Relaxed structures: TeSnO4

In TeSnO4, every Te atom was replaced by S, Se or W. Each began in the structure of TeSnO4, and the atoms and the lattice relaxed within its symmetry.

SSnO4 (Cmmm), unstable to distortion according to a learned potential, relaxed in PBEsol (VASP):
{"group": "Cmmm", "cell": {"a": 6.474, "b": 6.583, "c": 3.145}, "sites": [["O", "4g", 0.2053, 0.5, 0], ["O", "4j", 0, 0.1838, 0.5], ["S", "2a", 0, 0, 0], ["Sn", "2c", 0, 0.5, 0.5]]}
